Relaxed structures: Ge3N4

One point defect at a time was put into Ge3N4: N vacancy; Ge vacancy; Ge interstitial. The perfect cell has 28 atoms. Its lattice was held, and the atoms relaxed.

A neutral Ge interstitial in Ge3N4 (I-43d), 28-atom cell, relaxed in PBEsol:
29
Lattice="-6.8122 0 0 0 -6.8122 0 0 0 6.8122" pbc="T T T"
Ge -1.81 -2.434 0.03
N -0.245 -3.408 0.075
Ge -2.996 -5.218 0.624
N -4.999 -1.522 1.523
Ge -6.169 -2.971 1.618
N -1.779 -1.454 1.565
Ge -0.443 -6.7 1.815
N -1.6 -5.283 1.791
Ge -4.536 -4.405 1.971
N -5.628 -5.774 2.151
Ge -3.378 -1.567 2.459
Ge -1.676 -4.294 3.327
N -3.417 -3.392 3.341
N -0.209 -3.241 3.25
N -0.102 -0.349 3.624
N -3.516 -0.128 3.573
Ge -5.263 -6.342 3.785
Ge -0.078 -1.914 4.466
N -1.561 -5.179 4.942
Ge -2.366 -0.027 4.983
N -5.277 -4.961 5.057
Ge -4.237 -3.434 5.09
N -1.727 -1.714 5.198
N -5.221 -1.879 5.265
Ge -0.036 -5.028 5.999
N -3.418 -6.702 6.498
N -3.193 -3.568 6.56
Ge -5.053 -0.691 6.718
N -6.747 -6.723 6.764
